MgAu5Al2 (Cmmm)

MgAu5Al2 was derived from Pd3Al (I4/mmm) by replacing Pd by Mg, then replacing 83.3% of the Mg by Au in an ordered pattern.

How was it computed?
The geometry is from r2SCAN (VASP, 450 eV cutoff) under symmetry constraints. Values from optPBE-vdW (VASP) follow a separate relaxation.

Computing times, on virtual CPUs of a shared Intel Xeon server
Method | k-points | One run
r2SCAN (VASP) | 7×7×6 | not given
r2SCAN (GPAW) | 7×7×6 | 94 s on 8 CPUs
optPBE-vdW (VASP) | 7×7×6 | not given
LAK (VASP) | 7×7×6 | not given
One run is the wall time to compute the 8-atom cell from scratch, at fixed geometry with those k-points, plus any analysis of its bands, orbitals and charges, which differs between methods.

The cell's proportions changed by 38% as it relaxed. A machine-learned potential finds that this structure, once disturbed, distorts and gains at least 22 meV per atom. optPBE-vdW is a nonlocal van der Waals functional whose exchange was fitted to molecular dimers. The density of states is a broadened average over interpolated bands, and can be 20% or more from the value at the Fermi level itself. The k-mesh alone changes the proportions of a cell here by 3.9%, so axial ratios and single lattice constants are uncertain by about that much.

Where are the atoms?
The crystal is orthorhombic (Cmmm). Its primitive cell in POSCAR format:
MgAu5Al2
1.0
-2.2444 2.2444 -3.2836
2.2444 -2.2444 -3.2836
-4.5247 -4.5247 0
Al Au Mg
2 5 1
Direct
0.5 0.5 0
0 0 0.5
0 0 0
0 0.5 0.7366
0.5 0 0.2634
0.5 0 0.7366
0 0.5 0.2634
0.5 0.5 0.5

What is known of its stability?
At 0 K, optPBE-vdW finds it unstable, with imaginary vibration at the zone centre (down to 31i cm⁻¹).

What does the calculation predict?
Property | Method and value
Formation energy (eV/atom) | r2SCAN gives −0.337, optPBE-vdW gives −0.342
Volume per atom (Å³) | r2SCAN gives 16.67, optPBE-vdW gives 17.39
Density of states within 0.4 eV of E_F (states/eV per atom) | r2SCAN gives 0.23, optPBE-vdW gives 0.26

It has no band gap in r2SCAN, and the states at the Fermi level are mainly Au d and Au p. The machine-learned potential PET-MAD-S 1.6 has no result, as it relaxes the crystal to another structure. The force field EAM has no result, as it relaxes the crystal to another structure.